Relaxed structures: Li6S2Se

In Li6S2Se, every Li atom was replaced by Na, Cu or Ag. Each began in the structure of Li6S2Se, and the atoms and the lattice relaxed within its symmetry.

Li6S2Se (I4/mmm), relaxed in PBEsol+U (our DFT code):
{"group": "I4/mmm", "cell": {"a": 4.064, "c": 17.283}, "sites": [["Li", "4d", 0, 0.5, 0.25], ["Li", "8g", 0, 0.5, 0.0874], ["S", "4e", 0, 0, 0.3312], ["Se", "2a", 0, 0, 0]]}

Li6S2Se (I4/mmm), relaxed in OFR2 (VASP):
{"group": "I4/mmm", "cell": {"a": 4.054, "c": 17.224}, "sites": [["Li", "4d", 0, 0.5, 0.25], ["Li", "8g", 0, 0.5, 0.0872], ["S", "4e", 0, 0, 0.3313], ["Se", "2a", 0, 0, 0]]}

Li6S2Se (I4/mmm), relaxed in HSE06 (our DFT code):
{"group": "I4/mmm", "cell": {"a": 4.078, "c": 17.342}, "sites": [["Li", "4d", 0, 0.5, 0.25], ["Li", "8g", 0, 0.5, 0.0874], ["S", "4e", 0, 0, 0.3312], ["Se", "2a", 0, 0, 0]]}

Li6S2Se (I4/mmm), relaxed in HISS (our DFT code):
{"group": "I4/mmm", "cell": {"a": 4.077, "c": 17.339}, "sites": [["Li", "4d", 0, 0.5, 0.25], ["Li", "8g", 0, 0.5, 0.0874], ["S", "4e", 0, 0, 0.3312], ["Se", "2a", 0, 0, 0]]}

Li6S2Se (I4/mmm), relaxed in LDA (SIESTA):
{"group": "I4/mmm", "cell": {"a": 4.043, "c": 17.195}, "sites": [["Li", "4d", 0, 0.5, 0.25], ["Li", "8g", 0, 0.5, 0.0873], ["S", "4e", 0, 0, 0.3312], ["Se", "2a", 0, 0, 0]]}

Na6S2Se (I4/mmm), relaxed in r2SCAN (our DFT code):
{"group": "I4/mmm", "cell": {"a": 4.666, "c": 19.827}, "sites": [["Na", "4d", 0, 0.5, 0.25], ["Na", "8g", 0, 0.5, 0.0867], ["S", "4e", 0, 0, 0.3314], ["Se", "2a", 0, 0, 0]]}

Na6S2Se (I4/mmm), relaxed in PBEsol+U (our DFT code):
{"group": "I4/mmm", "cell": {"a": 4.659, "c": 19.799}, "sites": [["Na", "4d", 0, 0.5, 0.25], ["Na", "8g", 0, 0.5, 0.0867], ["S", "4e", 0, 0, 0.3314], ["Se", "2a", 0, 0, 0]]}

Na6S2Se (I4/mmm), relaxed in OFR2 (VASP):
{"group": "I4/mmm", "cell": {"a": 4.623, "c": 19.639}, "sites": [["Na", "4d", 0, 0.5, 0.25], ["Na", "8g", 0, 0.5, 0.0868], ["S", "4e", 0, 0, 0.3314], ["Se", "2a", 0, 0, 0]]}

Na6S2Se (I4/mmm), relaxed in HSE06 (our DFT code):
{"group": "I4/mmm", "cell": {"a": 4.675, "c": 19.872}, "sites": [["Na", "4d", 0, 0.5, 0.25], ["Na", "8g", 0, 0.5, 0.0868], ["S", "4e", 0, 0, 0.3314], ["Se", "2a", 0, 0, 0]]}

Na6S2Se (I4/mmm), relaxed in HISS (our DFT code):
{"group": "I4/mmm", "cell": {"a": 4.668, "c": 19.841}, "sites": [["Na", "4d", 0, 0.5, 0.25], ["Na", "8g", 0, 0.5, 0.0868], ["S", "4e", 0, 0, 0.3314], ["Se", "2a", 0, 0, 0]]}

Na6S2Se (I4/mmm), relaxed in LDA (SIESTA):
{"group": "I4/mmm", "cell": {"a": 4.593, "c": 19.522}, "sites": [["Na", "4d", 0, 0.5, 0.25], ["Na", "8g", 0, 0.5, 0.0867], ["S", "4e", 0, 0, 0.3315], ["Se", "2a", 0, 0, 0]]}

Cu6S2Se (I4/mmm), unstable to distortion according to a learned potential, relaxed in PBEsol (GPAW):
{"group": "I4/mmm", "cell": {"a": 3.9, "c": 17.116}, "sites": [["Cu", "4d", 0, 0.5, 0.25], ["Cu", "8g", 0, 0.5, 0.0925], ["S", "4e", 0, 0, 0.3301], ["Se", "2a", 0, 0, 0]]}

Cu6S2Se (I4/mmm), unstable to distortion according to a learned potential, relaxed in PBEsol+U (our DFT code):
{"group": "I4/mmm", "cell": {"a": 3.936, "c": 17.01}, "sites": [["Cu", "4d", 0, 0.5, 0.25], ["Cu", "8g", 0, 0.5, 0.0907], ["S", "4e", 0, 0, 0.3304], ["Se", "2a", 0, 0, 0]]}

Cu6S2Se (I4/mmm), unstable to distortion according to a learned potential, relaxed in OFR2 (VASP):
{"group": "I4/mmm", "cell": {"a": 3.908, "c": 17.094}, "sites": [["Cu", "4d", 0, 0.5, 0.25], ["Cu", "8g", 0, 0.5, 0.0921], ["S", "4e", 0, 0, 0.3302], ["Se", "2a", 0, 0, 0]]}

Cu6S2Se (I4/mmm), unstable to distortion according to a learned potential, relaxed in HSE06 (our DFT code):
{"group": "I4/mmm", "cell": {"a": 3.986, "c": 17.185}, "sites": [["Cu", "4d", 0, 0.5, 0.25], ["Cu", "8g", 0, 0.5, 0.0907], ["S", "4e", 0, 0, 0.3305], ["Se", "2a", 0, 0, 0]]}

Cu6S2Se (I4/mmm), unstable to distortion according to a learned potential, relaxed in HISS (our DFT code):
{"group": "I4/mmm", "cell": {"a": 3.985, "c": 17.16}, "sites": [["Cu", "4d", 0, 0.5, 0.25], ["Cu", "8g", 0, 0.5, 0.0903], ["S", "4e", 0, 0, 0.3306], ["Se", "2a", 0, 0, 0]]}

Cu6S2Se (I4/mmm), unstable to distortion according to a learned potential, relaxed in LDA (SIESTA):
{"group": "I4/mmm", "cell": {"a": 3.833, "c": 17.138}, "sites": [["Cu", "4d", 0, 0.5, 0.25], ["Cu", "8g", 0, 0.5, 0.0933], ["S", "4e", 0, 0, 0.3297], ["Se", "2a", 0, 0, 0]]}

Ag6S2Se (I4/mmm), unstable to distortion according to a learned potential, relaxed in PBEsol (GPAW):
{"group": "I4/mmm", "cell": {"a": 4.336, "c": 18.686}, "sites": [["Ag", "4d", 0, 0.5, 0.25], ["Ag", "8g", 0, 0.5, 0.089], ["S", "4e", 0, 0, 0.3309], ["Se", "2a", 0, 0, 0]]}

Ag6S2Se (I4/mmm), unstable to distortion according to a learned potential, relaxed in PBEsol+U (our DFT code):
{"group": "I4/mmm", "cell": {"a": 4.333, "c": 18.661}, "sites": [["Ag", "4d", 0, 0.5, 0.25], ["Ag", "8g", 0, 0.5, 0.089], ["S", "4e", 0, 0, 0.3309], ["Se", "2a", 0, 0, 0]]}

Ag6S2Se (I4/mmm), unstable to distortion according to a learned potential, relaxed in OFR2 (VASP):
{"group": "I4/mmm", "cell": {"a": 4.365, "c": 18.736}, "sites": [["Ag", "4d", 0, 0.5, 0.25], ["Ag", "8g", 0, 0.5, 0.0886], ["S", "4e", 0, 0, 0.331], ["Se", "2a", 0, 0, 0]]}

Ag6S2Se (I4/mmm), unstable to distortion according to a learned potential, relaxed in HSE06 (our DFT code):
{"group": "I4/mmm", "cell": {"a": 4.429, "c": 19.013}, "sites": [["Ag", "4d", 0, 0.5, 0.25], ["Ag", "8g", 0, 0.5, 0.0879], ["S", "4e", 0, 0, 0.3311], ["Se", "2a", 0, 0, 0]]}

Ag6S2Se (I4/mmm), unstable to distortion according to a learned potential, relaxed in HISS (our DFT code):
{"group": "I4/mmm", "cell": {"a": 4.428, "c": 18.983}, "sites": [["Ag", "4d", 0, 0.5, 0.25], ["Ag", "8g", 0, 0.5, 0.0878], ["S", "4e", 0, 0, 0.3311], ["Se", "2a", 0, 0, 0]]}

Ag6S2Se (I4/mmm), unstable to distortion according to a learned potential, relaxed in LDA (SIESTA):
{"group": "I4/mmm", "cell": {"a": 4.273, "c": 18.58}, "sites": [["Ag", "4d", 0, 0.5, 0.25], ["Ag", "8g", 0, 0.5, 0.0899], ["S", "4e", 0, 0, 0.3308], ["Se", "2a", 0, 0, 0]]}
